W2Mn3Si (P63/mmc)

The starting structure is Materials Project mp-1221815.

VASP relaxed the atoms and the lattice in PBE, with PBE PAW potentials (Si, Mn_pv, W_sv), a 520 eV cutoff, Gaussian smearing of 0.1 eV and 7×7×4 k-points along the computed cell's own vectors. The spins are collinear and spin–orbit coupling is left out, so no moment has an orbital part. An atom's moment is the part within a sphere round it, so the atoms' moments needn't add up to the cell's. In a test, such moments on V to Ni lay typically 0.2 to 0.4 μB from measured ordered moments. In a test, a search of spin orders like the one below ended with antiparallel spins for three in four known antiferromagnets, and with parallel ones for seven in eight ferromagnets.

Computing times, on virtual CPUs of a shared Intel Xeon server
Method | k-points | Work | Runs | Total CPU time
PBE (VASP) | 7×7×4 | 1 cell of 12 atoms, relaxed | 6 | 6.7 h
A total includes any relaxation, mostly from another method's geometry, and further runs for band edges, spin states, other properties or references, whose cells and meshes can differ.

The PBE formation energy is against the pure elements, each relaxed by the same method, and has no fitted corrections. In a test on known compounds, such values lay typically 0.05 eV per atom from measured enthalpies, and over 0.18 in one case of ten. It doesn't show whether the crystal is stable against other compounds.

The crystal is hexagonal, P63/mmc (No. 194), with a = 4.776 Å, c = 7.727 Å. These and the sites are of the conventional cell, and the computed one has 12 atoms.

Element | Site | Position | Spin moment in PBE (μB)
Si | 2a | 0, 0, 0 | −0.03
Mn | 6h | 0.1714, 0.3428, 1/4 | 1.38
W | 4f | 2/3, 1/3, 0.0634 | −0.01

Property | Method and value
Net spin moment of the 12-atom cell | PBE gives 8.35 μB
Formation energy | PBE gives −0.229 eV/atom
Volume | PBE gives 12.72 Å³ per atom

In PBE the state given has parallel spins, and no gap or one of under 0.1 eV. Its spins started with sizes of 4 μB on Mn. The crystal was first relaxed from a start with parallel spins, and two other patterns of signs were then tried at that geometry. The first state is the one given. The nearest other had antiparallel spins that cancel, and lay 4 meV per atom of Mn above it. So small a difference leaves the true order open. The relaxation kept the symmetry of the atoms and their starting spins. Any distortions of under 0.02 Å were then averaged out.